Relaxed structures: Sn2GeSi

One point defect at a time was put into Sn2GeSi: Sn-on-Si antisite; Ge vacancy; Sn-on-Ge antisite. The perfect cell has 28 atoms. Its lattice was held, and the atoms relaxed.

A neutral Sn-on-Si antisite in Sn2GeSi (R3m), 28-atom cell, relaxed in PBEsol (VASP):
{"group": "R3", "cell": {"a": 11.326, "c": 20.957}, "sites": [["Ge", "3a", 0, 0, 0.7502], ["Ge", "9b", 0.0496, 0.8085, 0.4179], ["Ge", "9b", 0.1411, 0.4256, 0.7489], ["Si", "9b", 0.0436, 0.8094, 0.9178], ["Si", "9b", 0.1435, 0.4321, 0.249], ["Sn", "3a", 0, 0, 0.1182], ["Sn", "3a", 0, 0, 0.2502], ["Sn", "3a", 0, 0, 0.6237], ["Sn", "9b", 0.0481, 0.8108, 0.7942], ["Sn", "9b", 0.0519, 0.7983, 0.2927], ["Sn", "9b", 0.1393, 0.4284, 0.6234], ["Sn", "9b", 0.144, 0.4282, 0.1253]]}

A neutral Ge vacancy in Sn2GeSi (R3m), 28-atom cell, spin-polarized, relaxed in PBEsol (VASP):
{"group": "R3", "cell": {"a": 11.326, "c": 20.957}, "sites": [["Ge", "9b", 0.0558, 0.8067, 0.5592], ["Ge", "9b", 0.1439, 0.4176, 0.8953], ["Si", "3a", 0, 0, 0.3935], ["Si", "9b", 0.046, 0.8123, 0.0579], ["Si", "9b", 0.1442, 0.4312, 0.3938], ["Sn", "3a", 0, 0, 0.2696], ["Sn", "3a", 0, 0, 0.7737], ["Sn", "9b", 0.0371, 0.8418, 0.9323], ["Sn", "9b", 0.0469, 0.8071, 0.4318], ["Sn", "9b", 0.1423, 0.429, 0.7684], ["Sn", "9b", 0.1469, 0.427, 0.2682]]}

A neutral Sn-on-Ge antisite in Sn2GeSi (R3m), 28-atom cell, relaxed in PBEsol (VASP):
{"group": "R3", "cell": {"a": 11.326, "c": 20.957}, "sites": [["Ge", "9b", 0.0446, 0.8097, 0.5602], ["Ge", "9b", 0.1435, 0.4316, 0.8917], ["Si", "3a", 0, 0, 0.3932], ["Si", "9b", 0.0491, 0.8085, 0.0605], ["Si", "9b", 0.1414, 0.4265, 0.3919], ["Sn", "3a", 0, 0, 0.2693], ["Sn", "3a", 0, 0, 0.7606], ["Sn", "3a", 0, 0, 0.8927], ["Sn", "9b", 0.0482, 0.8106, 0.4346], ["Sn", "9b", 0.051, 0.8007, 0.9376], ["Sn", "9b", 0.1399, 0.4281, 0.2688], ["Sn", "9b", 0.1438, 0.4284, 0.7661]]}
